Relaxed structures: Pd2Ni3GeSi3

One point defect at a time was put into Pd2Ni3GeSi3: Ni vacancy (site 2 of 2); Ge vacancy; Si-on-Pd antisite. The perfect cell has 36 atoms. Its lattice was held, and the atoms relaxed.

A neutral Ni vacancy (site 2 of 2) in Pd2Ni3GeSi3 (Amm2), 36-atom cell, relaxed in r2SCAN:
{"group": "Amm2", "cell": {"a": 10.777, "b": 7.179, "c": 12.021}, "sites": [["Ge", "4d", 0, 0.2375, 0.215], ["Ge", "4e", 0.5, 0.2495, 0.4542], ["Ni", "2a", 0, 0, 0.8663], ["Ni", "2b", 0.5, 0, 0.1148], ["Ni", "2b", 0.5, 0, 0.6136], ["Ni", "4c", 0.1199, 0, 0.564], ["Ni", "4c", 0.1207, 0, 0.06], ["Ni", "4c", 0.379, 0, 0.3117], ["Ni", "4c", 0.38, 0, 0.812], ["Pd", "8f", 0.2036, 0.2481, 0.4011], ["Pd", "8f", 0.2958, 0.2497, 0.1512], ["Si", "4c", 0.1742, 0, 0.2529], ["Si", "4c", 0.1762, 0, 0.7529], ["Si", "4c", 0.3217, 0, 0.5024], ["Si", "4c", 0.324, 0, 0.0023], ["Si", "4d", 0, 0.2454, 0.4959], ["Si", "4e", 0.5, 0.2499, 0.2418]]}

A neutral Ni vacancy (site 2 of 2) in Pd2Ni3GeSi3 (Amm2), 36-atom cell, relaxed in PBEsol:
{"group": "Amm2", "cell": {"a": 10.747, "b": 7.163, "c": 11.96}, "sites": [["Ge", "4d", 0, 0.2391, 0.2103], ["Ge", "4e", 0.5, 0.2495, 0.4555], ["Ni", "2a", 0, 0, 0.8664], ["Ni", "2b", 0.5, 0, 0.1159], ["Ni", "2b", 0.5, 0, 0.615], ["Ni", "4c", 0.1192, 0, 0.0607], ["Ni", "4c", 0.1193, 0, 0.5635], ["Ni", "4c", 0.3795, 0, 0.3122], ["Ni", "4c", 0.3805, 0, 0.8126], ["Pd", "8f", 0.2056, 0.2492, 0.4011], ["Pd", "8f", 0.2945, 0.2496, 0.1519], ["Si", "4c", 0.1739, 0, 0.2551], ["Si", "4c", 0.1766, 0, 0.7533], ["Si", "4c", 0.3214, 0, 0.5036], ["Si", "4c", 0.3231, 0, 0.004], ["Si", "4d", 0, 0.2431, 0.4902], ["Si", "4e", 0.5, 0.2499, 0.2414]]}

A neutral Ge vacancy in Pd2Ni3GeSi3 (Amm2), 36-atom cell, relaxed in r2SCAN:
{"group": "Amm2", "cell": {"a": 10.777, "b": 7.179, "c": 12.021}, "sites": [["Ge", "2a", 0, 0, 0.9402], ["Ge", "2b", 0.5, 0, 0.2249], ["Ge", "2b", 0.5, 0, 0.6872], ["Ni", "4d", 0, 0.2124, 0.1192], ["Ni", "4e", 0.5, 0.2337, 0.8643], ["Ni", "8f", 0.1186, 0.2337, 0.814], ["Ni", "8f", 0.3788, 0.2366, 0.5597], ["Pd", "4c", 0.199, 0, 0.642], ["Pd", "4c", 0.2121, 0, 0.1593], ["Pd", "4c", 0.2779, 0, 0.402], ["Pd", "4c", 0.2959, 0, 0.9094], ["Si", "2a", 0, 0, 0.2726], ["Si", "2a", 0, 0, 0.7215], ["Si", "2b", 0.5, 0, 0.0097], ["Si", "2b", 0.5, 0, 0.4736], ["Si", "8f", 0.1685, 0.2485, 0.0036], ["Si", "8f", 0.3226, 0.2401, 0.7534]]}

A neutral Ge vacancy in Pd2Ni3GeSi3 (Amm2), 36-atom cell, relaxed in PBEsol:
{"group": "Amm2", "cell": {"a": 10.747, "b": 7.163, "c": 11.96}, "sites": [["Ge", "2a", 0, 0, 0.94], ["Ge", "2b", 0.5, 0, 0.2231], ["Ge", "2b", 0.5, 0, 0.6882], ["Ni", "4d", 0, 0.2098, 0.1205], ["Ni", "4e", 0.5, 0.2319, 0.8646], ["Ni", "8f", 0.1184, 0.2327, 0.8139], ["Ni", "8f", 0.3789, 0.2373, 0.5594], ["Pd", "4c", 0.2016, 0, 0.643], ["Pd", "4c", 0.2127, 0, 0.1586], ["Pd", "4c", 0.2781, 0, 0.4014], ["Pd", "4c", 0.2949, 0, 0.9089], ["Si", "2a", 0, 0, 0.275], ["Si", "2a", 0, 0, 0.7182], ["Si", "2b", 0.5, 0, 0.008], ["Si", "2b", 0.5, 0, 0.4725], ["Si", "8f", 0.1682, 0.2493, 0.0042], ["Si", "8f", 0.3222, 0.2409, 0.754]]}

A neutral Si-on-Pd antisite in Pd2Ni3GeSi3 (Amm2), 36-atom cell, relaxed in r2SCAN:
36
Lattice="-3.5896 0 6.0103 -3.5896 0 -6.0103 0 -10.7768 0" pbc="T T T"
Ni -3.685 -9.441 -5.357
Ni -3.76 -1.195 -5.371
Ni -3.328 -5.378 -4.561
Si -3.516 -1.903 -3.08
Si -3.682 -8.917 -3.039
Si -1.795 -5.733 -2.512
Ni -3.825 -6.738 -2.255
Ni -3.639 -4.125 -2.286
Ni -3.719 -0.017 -1.706
Pd -5.384 -2.177 -1.265
Pd -5.384 -8.655 -1.161
Pd -1.795 -8.317 -1.217
Pd -1.795 -2.501 -1.104
Ge -5.384 -5.334 -0.708
Si -1.795 -10.709 -0.459
Si -7.079 -7.25 0.022
Si -3.69 -7.25 0.022
Ge -1.795 -5.115 -0.019
Si -5.384 -0.042 0.047
Si -6.954 -3.368 0.204
Si -3.814 -3.368 0.204
Ni -3.419 -1.195 0.64
Ni -3.494 -9.441 0.653
Ni -3.852 -5.378 1.449
Pd -1.795 -7.523 1.677
Pd -1.795 -3.082 1.836
Pd -5.384 -7.674 1.895
Ge -1.795 -10.759 2.147
Si -5.384 -3.613 2.28
Ge -5.384 -10.756 2.607
Si -1.795 -5.328 2.735
Si -3.663 -1.903 2.93
Si -3.497 -8.917 2.971
Ni -3.54 -4.125 3.724
Ni -3.354 -6.738 3.755
Ni -3.46 -0.017 4.304

A neutral Si-on-Pd antisite in Pd2Ni3GeSi3 (Amm2), 36-atom cell, relaxed in PBEsol:
36
Lattice="-3.5816 0 5.98 -3.5816 0 -5.98 0 -10.747 0" pbc="T T T"
Ni -3.681 -9.422 -5.326
Ni -3.754 -1.193 -5.342
Ni -3.309 -5.368 -4.524
Si -3.515 -1.896 -3.05
Si -3.68 -8.88 -3.01
Si -1.791 -5.737 -2.532
Ni -3.625 -4.112 -2.263
Ni -3.827 -6.708 -2.24
Ni -3.735 -0.013 -1.688
Pd -5.372 -2.178 -1.268
Pd -1.791 -8.288 -1.22
Pd -5.372 -8.621 -1.146
Pd -1.791 -2.471 -1.117
Ge -5.372 -5.318 -0.692
Si -1.791 -10.678 -0.474
Ge -1.791 -5.126 -0.054
Si -7.069 -7.233 0.03
Si -3.676 -7.233 0.03
Si -5.372 -0.046 0.049
Si -6.954 -3.362 0.185
Si -3.791 -3.362 0.185
Ni -3.409 -1.193 0.638
Ni -3.482 -9.422 0.654
Ni -3.855 -5.368 1.456
Pd -1.791 -7.507 1.669
Pd -1.791 -3.07 1.816
Pd -5.372 -7.677 1.876
Ge -1.791 -10.741 2.153
Si -5.372 -3.591 2.249
Ge -5.372 -10.715 2.598
Si -1.791 -5.304 2.707
Si -3.648 -1.896 2.93
Si -3.483 -8.88 2.97
Ni -3.337 -6.708 3.74
Ni -3.538 -4.112 3.717
Ni -3.428 -0.013 4.292
